Relaxed structures: Ti4AlN3

The amount of As in Ti4AlN3 was varied, by putting it in place of one Al atom in cells of 64 and 32 atoms. In each cell the atoms and the lattice relaxed.

Ti4AlN3 (P63/mmc), relaxed in SG4 (VASP):
{"group": "P6_3/mmc", "cell": {"a": 2.964, "c": 23.256}, "sites": [["Al", "2c", "1/3", "2/3", 0.25], ["N", "2a", 0, 0, 0], ["N", "4f", "1/3", "2/3", 0.6054], ["Ti", "4e", 0, 0, 0.1539], ["Ti", "4f", "1/3", "2/3", 0.0536]]}

As substituting for Al in Ti4AlN3 (P63/mmc), 12.5% As, relaxed in r2SCAN (our DFT code):
{"group": "P-6m2", "cell": {"a": 5.971, "c": 23.26}, "sites": [["Al", "1f", "2/3", "1/3", 0.5], ["Al", "3j", 0.0071, 0.5036, 0], ["Al", "3k", 0.1666, 0.3333, 0.5], ["As", "1a", 0, 0, 0], ["N", "2g", 0, 0, 0.3547], ["N", "2h", "1/3", "2/3", 0.249], ["N", "2i", "2/3", "1/3", 0.1433], ["N", "6n", 0.1661, 0.3323, 0.1438], ["N", "6n", 0.3334, 0.1667, 0.2489], ["N", "6n", 0.5001, 0.0002, 0.3548], ["Ti", "2g", 0, 0, 0.1954], ["Ti", "2h", "1/3", "2/3", 0.0949], ["Ti", "2h", "1/3", "2/3", 0.404], ["Ti", "2i", "2/3", "1/3", 0.3031], ["Ti", "6n", 0.0008, 0.5004, 0.195], ["Ti", "6n", 0.1668, 0.3337, 0.3032], ["Ti", "6n", 0.3318, 0.1659, 0.0936], ["Ti", "6n", 0.3334, 0.1667, 0.4039]]}

As substituting for Al in Ti4AlN3 (P63/mmc), 12.5% As, relaxed in PBEsol (our DFT code):
{"group": "P-6m2", "cell": {"a": 5.935, "c": 23.113}, "sites": [["Al", "1f", "2/3", "1/3", 0.5], ["Al", "3j", 0.0068, 0.5034, 0], ["Al", "3k", 0.1667, 0.3333, 0.5], ["As", "1a", 0, 0, 0], ["N", "2g", 0, 0, 0.3549], ["N", "2h", "1/3", "2/3", 0.249], ["N", "2i", "2/3", "1/3", 0.143], ["N", "6n", 0.1662, 0.3323, 0.1436], ["N", "6n", 0.3335, 0.1668, 0.2489], ["N", "6n", 0.5001, 0.0002, 0.355], ["Ti", "2g", 0, 0, 0.1954], ["Ti", "2h", "1/3", "2/3", 0.0952], ["Ti", "2h", "1/3", "2/3", 0.4036], ["Ti", "2i", "2/3", "1/3", 0.3029], ["Ti", "6n", 0.0009, 0.5005, 0.1951], ["Ti", "6n", 0.1669, 0.3337, 0.3031], ["Ti", "6n", 0.3313, 0.1657, 0.0938], ["Ti", "6n", 0.3334, 0.1667, 0.4035]]}

As substituting for Al in Ti4AlN3 (P63/mmc), 12.5% As, relaxed in SG4 (VASP):
{"group": "P-6m2", "cell": {"a": 5.934, "c": 23.125}, "sites": [["Al", "1f", "2/3", "1/3", 0.5], ["Al", "3j", 0.0067, 0.5034, 0], ["Al", "3k", 0.1667, 0.3333, 0.5], ["As", "1a", 0, 0, 0], ["N", "2g", 0, 0, 0.3548], ["N", "2h", "1/3", "2/3", 0.249], ["N", "2i", "2/3", "1/3", 0.143], ["N", "6n", 0.1662, 0.3323, 0.1436], ["N", "6n", 0.3335, 0.1667, 0.2489], ["N", "6n", 0.5001, 0.0002, 0.3549], ["Ti", "2g", 0, 0, 0.1955], ["Ti", "2h", "1/3", "2/3", 0.0952], ["Ti", "2h", "1/3", "2/3", 0.4035], ["Ti", "2i", "2/3", "1/3", 0.3029], ["Ti", "6n", 0.0009, 0.5004, 0.1951], ["Ti", "6n", 0.1669, 0.3337, 0.303], ["Ti", "6n", 0.3313, 0.1656, 0.0938], ["Ti", "6n", 0.3334, 0.1667, 0.4035]]}

As substituting for Al in Ti4AlN3 (P63/mmc), 12.5% As, relaxed in r2SCAN+D3(BJ)-ATM (our DFT code):
{"group": "P-6m2", "cell": {"a": 5.954, "c": 23.192}, "sites": [["Al", "1f", "2/3", "1/3", 0.5], ["Al", "3j", 0.0069, 0.5035, 0], ["Al", "3k", 0.1666, 0.3333, 0.5], ["As", "1a", 0, 0, 0], ["N", "2g", 0, 0, 0.3548], ["N", "2h", "1/3", "2/3", 0.249], ["N", "2i", "2/3", "1/3", 0.1432], ["N", "6n", 0.1661, 0.3323, 0.1437], ["N", "6n", 0.3334, 0.1667, 0.2489], ["N", "6n", 0.5001, 0.0002, 0.3549], ["Ti", "2g", 0, 0, 0.1953], ["Ti", "2h", "1/3", "2/3", 0.0947], ["Ti", "2h", "1/3", "2/3", 0.4042], ["Ti", "2i", "2/3", "1/3", 0.3031], ["Ti", "6n", 0.0007, 0.5003, 0.195], ["Ti", "6n", 0.1668, 0.3336, 0.3032], ["Ti", "6n", 0.3318, 0.1659, 0.0934], ["Ti", "6n", 0.3334, 0.1667, 0.4042]]}

As substituting for Al in Ti4AlN3 (P63/mmc), 25% As, relaxed in r2SCAN (our DFT code):
{"group": "P-6m2", "cell": {"a": 3.003, "c": 45.938}, "sites": [["Al", "1b", 0, 0, 0.5], ["Al", "2h", "1/3", "2/3", 0.2463], ["As", "1a", 0, 0, 0], ["N", "2g", 0, 0, 0.1729], ["N", "2g", 0, 0, 0.3197], ["N", "2h", "1/3", "2/3", 0.0666], ["N", "2h", "1/3", "2/3", 0.4265], ["N", "2i", "2/3", "1/3", 0.1197], ["N", "2i", "2/3", "1/3", 0.3731], ["Ti", "2g", 0, 0, 0.0922], ["Ti", "2g", 0, 0, 0.4004], ["Ti", "2h", "1/3", "2/3", 0.1468], ["Ti", "2h", "1/3", "2/3", 0.3459], ["Ti", "2i", "2/3", "1/3", 0.0416], ["Ti", "2i", "2/3", "1/3", 0.1978], ["Ti", "2i", "2/3", "1/3", 0.2949], ["Ti", "2i", "2/3", "1/3", 0.4514]]}

As substituting for Al in Ti4AlN3 (P63/mmc), 25% As, relaxed in PBEsol (our DFT code):
{"group": "P-6m2", "cell": {"a": 2.981, "c": 45.751}, "sites": [["Al", "1b", 0, 0, 0.5], ["Al", "2h", "1/3", "2/3", 0.2466], ["As", "1a", 0, 0, 0], ["N", "2g", 0, 0, 0.1735], ["N", "2g", 0, 0, 0.3199], ["N", "2h", "1/3", "2/3", 0.0672], ["N", "2h", "1/3", "2/3", 0.4268], ["N", "2i", "2/3", "1/3", 0.1202], ["N", "2i", "2/3", "1/3", 0.3733], ["Ti", "2g", 0, 0, 0.0929], ["Ti", "2g", 0, 0, 0.4005], ["Ti", "2h", "1/3", "2/3", 0.1473], ["Ti", "2h", "1/3", "2/3", 0.3462], ["Ti", "2i", "2/3", "1/3", 0.0423], ["Ti", "2i", "2/3", "1/3", 0.198], ["Ti", "2i", "2/3", "1/3", 0.2954], ["Ti", "2i", "2/3", "1/3", 0.4513]]}

As substituting for Al in Ti4AlN3 (P63/mmc), 25% As, relaxed in SG4 (VASP):
{"group": "P-6m2", "cell": {"a": 2.98, "c": 45.784}, "sites": [["Al", "1b", 0, 0, 0.5], ["Al", "2h", "1/3", "2/3", 0.2467], ["As", "1a", 0, 0, 0], ["N", "2g", 0, 0, 0.1735], ["N", "2g", 0, 0, 0.3199], ["N", "2h", "1/3", "2/3", 0.0673], ["N", "2h", "1/3", "2/3", 0.4267], ["N", "2i", "2/3", "1/3", 0.1203], ["N", "2i", "2/3", "1/3", 0.3733], ["Ti", "2g", 0, 0, 0.0929], ["Ti", "2g", 0, 0, 0.4004], ["Ti", "2h", "1/3", "2/3", 0.1473], ["Ti", "2h", "1/3", "2/3", 0.3462], ["Ti", "2i", "2/3", "1/3", 0.0424], ["Ti", "2i", "2/3", "1/3", 0.198], ["Ti", "2i", "2/3", "1/3", 0.2954], ["Ti", "2i", "2/3", "1/3", 0.4513]]}

As substituting for Al in Ti4AlN3 (P63/mmc), 25% As, relaxed in r2SCAN+D3(BJ)-ATM (our DFT code):
{"group": "P-6m2", "cell": {"a": 2.994, "c": 45.805}, "sites": [["Al", "1b", 0, 0, 0.5], ["Al", "2h", "1/3", "2/3", 0.2463], ["As", "1a", 0, 0, 0], ["N", "2g", 0, 0, 0.173], ["N", "2g", 0, 0, 0.3198], ["N", "2h", "1/3", "2/3", 0.0666], ["N", "2h", "1/3", "2/3", 0.4266], ["N", "2i", "2/3", "1/3", 0.1198], ["N", "2i", "2/3", "1/3", 0.3732], ["Ti", "2g", 0, 0, 0.0923], ["Ti", "2g", 0, 0, 0.4004], ["Ti", "2h", "1/3", "2/3", 0.1469], ["Ti", "2h", "1/3", "2/3", 0.3459], ["Ti", "2i", "2/3", "1/3", 0.0416], ["Ti", "2i", "2/3", "1/3", 0.198], ["Ti", "2i", "2/3", "1/3", 0.2948], ["Ti", "2i", "2/3", "1/3", 0.4515]]}

As substituting for Al in Ti4AlN3 (P63/mmc), 25% As, relaxed in HSE06 (our DFT code):
{"group": "P-6m2", "cell": {"a": 2.989, "c": 45.588}, "sites": [["Al", "1b", 0, 0, 0.5], ["Al", "2h", "1/3", "2/3", 0.2462], ["As", "1a", 0, 0, 0], ["N", "2g", 0, 0, 0.1727], ["N", "2g", 0, 0, 0.3197], ["N", "2h", "1/3", "2/3", 0.0666], ["N", "2h", "1/3", "2/3", 0.4265], ["N", "2i", "2/3", "1/3", 0.1196], ["N", "2i", "2/3", "1/3", 0.3732], ["Ti", "2g", 0, 0, 0.0919], ["Ti", "2g", 0, 0, 0.4006], ["Ti", "2h", "1/3", "2/3", 0.1468], ["Ti", "2h", "1/3", "2/3", 0.3456], ["Ti", "2i", "2/3", "1/3", 0.0416], ["Ti", "2i", "2/3", "1/3", 0.1977], ["Ti", "2i", "2/3", "1/3", 0.2948], ["Ti", "2i", "2/3", "1/3", 0.4515]]}
